Relaxed structures: In3Ga2Sb5

In In3Ga2Sb5, one Ga atom in 6 (site 1 of 2) was replaced by Si or Zn. All runs used one cell of 30 atoms, in which the atoms and the lattice relaxed.

In3Ga2Sb5 (Cm), relaxed in PBEsol (VASP):
{"group": "Cm", "cell": {"a": 14.892, "b": 4.486, "c": 11.029, "beta": 119.28}, "sites": [["Ga", "2a", 0.004, 0, 0.0032], ["Ga", "2a", 0.2978, 0.5, 0.1969], ["In", "2a", 0.0941, 0.5, 0.389], ["In", "2a", 0.205, 0, 0.8104], ["In", "2a", 0.3989, 0, 0.5989], ["Sb", "2a", 0.0009, 0, 0.7607], ["Sb", "2a", 0.1013, 0.5, 0.1378], ["Sb", "2a", 0.1956, 0, 0.5497], ["Sb", "2a", 0.3133, 0.5, 0.9666], ["Sb", "2a", 0.389, 0, 0.3369]]}

In3Ga2Sb5 (Cm), relaxed in rev-vdW-DF2 (CP2K):
{"group": "Cm", "cell": {"a": 15.157, "b": 4.568, "c": 11.22, "beta": 119.24}, "sites": [["Ga", "2a", 0.0038, 0, 0.0053], ["Ga", "2a", 0.2978, 0.5, 0.1968], ["In", "2a", 0.0943, 0.5, 0.3888], ["In", "2a", 0.2044, 0, 0.809], ["In", "2a", 0.3996, 0, 0.5991], ["Sb", "2a", 0.0008, 0, 0.7616], ["Sb", "2a", 0.1016, 0.5, 0.1381], ["Sb", "2a", 0.196, 0, 0.5488], ["Sb", "2a", 0.3125, 0.5, 0.9657], ["Sb", "2a", 0.3892, 0, 0.3366]]}

Si substituting for Ga (site 1 of 2) in In3Ga2Sb5 (Cm), 1 in 6, relaxed in r2SCAN (VASP):
30
Lattice="-7.4722 -6.8052 -0.0013 -7.4722 6.8052 -0.0013 5.4327 0 -9.6516" pbc="T T T"
Ga -1.984 -2.257 -9.627
Si -9.457 0 -9.61
Ga -1.984 2.257 -9.627
Sb -1.29 -4.556 -8.349
Sb -1.252 0 -8.337
Sb -1.29 4.556 -8.349
Ga -6.127 -2.245 -7.754
Ga -6.127 2.245 -7.754
Ga 1.361 0 -7.734
Sb -5.562 -4.528 -6.399
Sb -5.528 0 -6.394
Sb -5.562 4.528 -6.399
In -2.775 -4.553 -5.906
In -2.731 0 -5.911
In -2.775 4.553 -5.906
Sb -2.104 -2.279 -4.379
Sb -2.104 2.279 -4.379
Sb -9.607 0 -4.343
In -6.824 0 -3.869
In -6.818 -4.51 -3.845
In -6.818 4.51 -3.845
Sb -6.14 -2.249 -2.305
Sb -13.66 0 -2.275
Sb -6.14 2.249 -2.305
In -3.345 -2.286 -1.844
In -10.848 0 -1.798
In -3.345 2.286 -1.844
Sb -10.073 -2.27 -0.319
Sb -2.563 0 -0.33
Sb -10.073 2.27 -0.319

Si substituting for Ga (site 1 of 2) in In3Ga2Sb5 (Cm), 1 in 6, relaxed in PBEsol (VASP):
30
Lattice="-7.4348 -6.773 -0.0021 -7.4348 6.773 -0.0021 5.4044 0 -9.6055" pbc="T T T"
Ga -1.98 -2.247 -9.581
Si -9.412 0 -9.568
Ga -1.98 2.247 -9.581
Sb -1.285 -4.535 -8.309
Sb -1.244 0 -8.3
Sb -1.285 4.535 -8.309
Ga -6.098 -2.233 -7.713
Ga 1.358 0 -7.694
Ga -6.098 2.233 -7.713
Sb -5.538 -4.506 -6.367
Sb -5.497 0 -6.36
Sb -5.538 4.506 -6.367
In -2.765 -4.534 -5.881
In -2.712 0 -5.886
In -2.765 4.534 -5.881
Sb -2.09 -2.27 -4.364
Sb -2.09 2.27 -4.364
Sb -9.563 0 -4.322
In -6.792 0 -3.851
In -6.781 -4.486 -3.824
In -6.781 4.486 -3.824
Sb -6.106 -2.235 -2.294
Sb -13.591 0 -2.271
Sb -6.106 2.235 -2.294
In -3.323 -2.274 -1.842
In -10.796 0 -1.787
In -3.323 2.274 -1.842
Sb -10.028 -2.262 -0.318
Sb -2.554 0 -0.331
Sb -10.028 2.262 -0.318

Si substituting for Ga (site 1 of 2) in In3Ga2Sb5 (Cm), 1 in 6, relaxed in rev-vdW-DF2 (CP2K):
30
Lattice="-7.5622 -6.8939 -0.009 -7.5622 6.8939 -0.009 5.4883 0 -9.7809" pbc="T T T"
Si -9.592 0 -9.778
Ga -2.017 -2.285 -9.749
Ga -2.017 2.285 -9.749
Sb -1.308 -4.633 -8.476
Sb -1.308 4.633 -8.476
Sb -1.258 0 -8.449
Ga -6.202 -2.28 -7.848
Ga 1.387 0 -7.811
Ga -6.202 2.28 -7.848
Sb -5.631 -4.586 -6.479
Sb -5.598 0 -6.483
Sb -5.631 4.586 -6.479
In -2.807 -4.621 -6.005
In -2.768 0 -6.006
In -2.807 4.621 -6.005
Sb -2.137 -2.312 -4.46
Sb -2.137 2.312 -4.46
Sb -9.737 0 -4.413
In -6.912 -4.562 -3.901
In -6.916 0 -3.93
In -6.912 4.562 -3.901
Sb -6.22 -2.274 -2.342
Sb 1.291 0 -2.317
Sb -6.22 2.274 -2.342
In -3.386 -2.32 -1.887
In -3.386 2.32 -1.887
In -10.99 0 -1.827
Sb -10.2 -2.302 -0.332
Sb -2.605 0 -0.345
Sb -10.2 2.302 -0.332

Zn substituting for Ga (site 1 of 2) in In3Ga2Sb5 (Cm), 1 in 6, relaxed in r2SCAN (VASP):
30
Lattice="-7.4801 -6.734 -0.0204 -7.4801 6.734 -0.0204 5.4139 0 -9.6404" pbc="T T T"
Ga -2.022 -2.257 -9.611
Zn -9.505 0 -9.628
Ga -2.022 2.257 -9.611
Sb -1.291 -4.506 -8.354
Sb -1.291 4.506 -8.354
Sb -1.305 0 -8.326
Ga -6.178 -2.266 -7.775
Ga 1.315 0 -7.778
Ga -6.178 2.266 -7.775
Sb -5.531 -4.5 -6.424
Sb -5.561 0 -6.435
Sb -5.531 4.5 -6.424
In -2.741 -4.475 -5.928
In -2.781 0 -5.902
In -2.741 4.475 -5.928
Sb -9.584 0 -4.388
Sb -2.113 -2.24 -4.335
Sb -2.113 2.24 -4.335
In -6.813 -4.523 -3.895
In -6.82 0 -3.893
In -6.813 4.523 -3.895
Sb -6.182 -2.257 -2.328
Sb -13.663 0 -2.309
Sb -6.182 2.257 -2.328
In -10.888 0 -1.882
In -3.408 -2.219 -1.817
In -3.408 2.219 -1.817
Sb -10.089 -2.244 -0.352
Sb -10.089 2.244 -0.352
Sb -2.573 0 -0.311

Zn substituting for Ga (site 1 of 2) in In3Ga2Sb5 (Cm), 1 in 6, relaxed in PBEsol (VASP):
30
Lattice="-7.4425 -6.697 -0.0214 -7.4425 6.697 -0.0214 5.3851 0 -9.5878" pbc="T T T"
Ga -2.014 -2.242 -9.557
Zn -9.465 0 -9.574
Ga -2.014 2.242 -9.557
Sb -1.289 -4.488 -8.315
Sb -1.3 0 -8.278
Sb -1.289 4.488 -8.315
Ga -6.151 -2.253 -7.734
Ga 1.308 0 -7.736
Ga -6.151 2.253 -7.734
Sb -5.501 -4.474 -6.391
Sb -5.532 0 -6.402
Sb -5.501 4.474 -6.391
In -2.725 -4.449 -5.898
In -2.768 0 -5.868
In -2.725 4.449 -5.898
Sb -9.536 0 -4.367
Sb -2.099 -2.228 -4.31
Sb -2.099 2.228 -4.31
In -6.775 -4.5 -3.876
In -6.785 0 -3.875
In -6.775 4.5 -3.876
Sb -6.151 -2.245 -2.317
Sb -13.6 0 -2.289
Sb -6.151 2.245 -2.317
In -10.837 0 -1.876
In -3.392 -2.208 -1.808
In -3.392 2.208 -1.808
Sb -10.039 -2.23 -0.353
Sb -10.039 2.23 -0.353
Sb -2.555 0 -0.311

Zn substituting for Ga (site 1 of 2) in In3Ga2Sb5 (Cm), 1 in 6, relaxed in rev-vdW-DF2 (CP2K):
30
Lattice="-7.5826 -6.8188 -0.026 -7.5826 6.8188 -0.026 5.4812 0 -9.7743" pbc="T T T"
Zn -9.663 0 -9.758
Ga -2.073 -2.283 -9.736
Ga -2.073 2.283 -9.736
Sb -1.308 -4.565 -8.483
Sb -1.308 4.565 -8.483
Sb -1.328 0 -8.442
Ga -6.266 -2.298 -7.881
Ga 1.321 0 -7.866
Ga -6.266 2.298 -7.881
Sb -5.598 -4.555 -6.514
Sb -5.633 0 -6.532
Sb -5.598 4.555 -6.514
In -2.769 -4.526 -6.027
In -2.819 0 -5.99
In -2.769 4.526 -6.027
Sb -9.712 0 -4.471
Sb -2.135 -2.268 -4.401
Sb -2.135 2.268 -4.401
In -6.899 -4.58 -3.955
In -6.913 0 -3.962
In -6.899 4.58 -3.955
Sb -6.276 -2.283 -2.362
Sb -6.276 2.283 -2.362
Sb -13.858 0 -2.341
In -3.463 -2.246 -1.855
In -11.039 0 -1.933
In -3.463 2.246 -1.855
Sb -10.237 -2.271 -0.37
Sb -10.237 2.271 -0.37
Sb -2.622 0 -0.314
